Relaxed structures: B2SbAs

In B2SbAs, one Sb atom in 8 was replaced by Si, Ge or Sn. All runs used one cell of 32 atoms, in which the atoms and the lattice relaxed.

Si substituting for Sb in B2SbAs (P-4m2), 1 in 8, relaxed in PBE (VASP):
{"group": "I-42m", "cell": {"a": 10.01, "c": 10.068}, "sites": [["As", "16j", 0.0003, 0.2474, 0.2528], ["B", "8i", 0.1152, 0.1152, 0.6252], ["B", "8i", 0.1262, 0.1262, 0.1355], ["B", "16j", 0.1249, 0.3735, 0.8632], ["Sb", "2a", 0, 0, 0], ["Sb", "4c", 0, 0.5, 0], ["Sb", "8i", 0.2472, 0.2472, 0.5003], ["Si", "2b", 0, 0, 0.5]]}

Ge substituting for Sb in B2SbAs (P-4m2), 1 in 8, relaxed in PBE (VASP):
{"group": "I-42m", "cell": {"a": 10.026, "c": 10.089}, "sites": [["As", "16j", 0, 0.2479, 0.2521], ["B", "8i", 0.1177, 0.1177, 0.6282], ["B", "8i", 0.1259, 0.1259, 0.1354], ["B", "16j", 0.125, 0.374, 0.8637], ["Ge", "2b", 0, 0, 0.5], ["Sb", "2a", 0, 0, 0], ["Sb", "4c", 0, 0.5, 0], ["Sb", "8i", 0.2476, 0.2476, 0.5003]]}

Sn substituting for Sb in B2SbAs (P-4m2), 1 in 8, relaxed in PBE (VASP):
{"group": "I-42m", "cell": {"a": 10.076, "c": 10.159}, "sites": [["As", "16j", 0.0008, 0.2498, 0.7502], ["B", "8i", 0.1248, 0.1248, 0.6368], ["B", "8i", 0.125, 0.125, 0.135], ["B", "16j", 0.1244, 0.3747, 0.3651], ["Sb", "2a", 0, 0, 0], ["Sb", "4c", 0, 0.5, 0], ["Sb", "8i", 0.2489, 0.2489, 0.5005], ["Sn", "2b", 0, 0, 0.5]]}
